Relaxed structures: NbCo2Al

Films of NbCo2Al with (110) faces were cut to different thicknesses. Each has the bulk's composition, and bare surfaces. The in-plane lattice was held at the bulk's, and all atoms relaxed.

The (110) surface of NbCo2Al (P4/mmm), 3.9 Å film, relaxed in r2SCAN (VASP):
8
Lattice="6.5256 0 0 0 3.9231 0 0 0 14.9569" pbc="T T F"
Nb 0 1.962 6.3
Al 3.263 1.962 6.494
Co 1.476 0 6.706
Co 5.049 0 6.706
Co 1.476 1.962 8.251
Co 5.049 1.962 8.251
Al 3.263 0 8.463
Nb 0 0 8.656

The (110) surface of NbCo2Al (P4/mmm), 3.9 Å film, relaxed in PBEsol (VASP):
8
Lattice="6.4946 0 0 0 3.9123 0 0 0 14.9569" pbc="T T F"
Nb 0 1.956 6.309
Al 3.247 1.956 6.479
Co 1.47 0 6.714
Co 5.024 0 6.714
Co 1.47 1.956 8.243
Co 5.024 1.956 8.243
Al 3.247 0 8.478
Nb 0 0 8.648

The (110) surface of NbCo2Al (P4/mmm), 5.9 Å film, relaxed in r2SCAN (VASP):
12
Lattice="6.5256 0 0 0 3.9231 0 0 0 16.9137" pbc="T T F"
Nb 0 1.962 6.227
Al 3.263 1.962 6.438
Co 1.609 0 6.623
Co 4.917 0 6.623
Nb 0 0 8.457
Al 3.263 0 8.457
Co 1.561 1.962 8.457
Co 4.965 1.962 8.457
Co 1.609 0 10.29
Co 4.917 0 10.29
Al 3.263 1.962 10.475
Nb 0 1.962 10.687

The (110) surface of NbCo2Al (P4/mmm), 5.9 Å film, relaxed in PBEsol (VASP):
12
Lattice="6.4946 0 0 0 3.9123 0 0 0 16.9137" pbc="T T F"
Nb 0 1.956 6.251
Al 3.247 1.956 6.428
Co 1.594 0 6.63
Co 4.9 0 6.63
Nb 0 0 8.457
Al 3.247 0 8.457
Co 1.541 1.956 8.457
Co 4.954 1.956 8.457
Co 1.594 0 10.284
Co 4.9 0 10.284
Al 3.247 1.956 10.486
Nb 0 1.956 10.662

The (110) surface of NbCo2Al (P4/mmm), 7.8 Å film, relaxed in r2SCAN (VASP):
16
Lattice="6.5256 0 0 0 3.9231 0 0 0 18.8706" pbc="T T F"
Nb 0 1.962 6.365
Al 3.263 1.962 6.365
Co 1.714 0 6.617
Co 4.812 0 6.617
Nb 0 0 8.435
Co 1.748 1.962 8.419
Co 4.777 1.962 8.419
Al 3.263 0 8.469
Nb 0 1.962 10.436
Al 3.263 1.962 10.401
Co 1.748 0 10.452
Co 4.777 0 10.452
Co 1.714 1.962 12.254
Co 4.812 1.962 12.254
Nb 0 0 12.506
Al 3.263 0 12.505

The (110) surface of NbCo2Al (P4/mmm), 7.8 Å film, relaxed in PBEsol (VASP):
16
Lattice="6.4946 0 0 0 3.9123 0 0 0 18.8706" pbc="T T F"
Nb 0 1.956 6.406
Al 3.247 1.956 6.352
Co 1.69 0 6.622
Co 4.805 0 6.622
Co 1.733 1.956 8.411
Co 4.762 1.956 8.411
Nb 0 0 8.453
Al 3.247 0 8.469
Nb 0 1.956 10.418
Al 3.247 1.956 10.402
Co 1.733 0 10.459
Co 4.762 0 10.459
Co 1.69 1.956 12.249
Co 4.805 1.956 12.249
Nb 0 0 12.465
Al 3.247 0 12.518
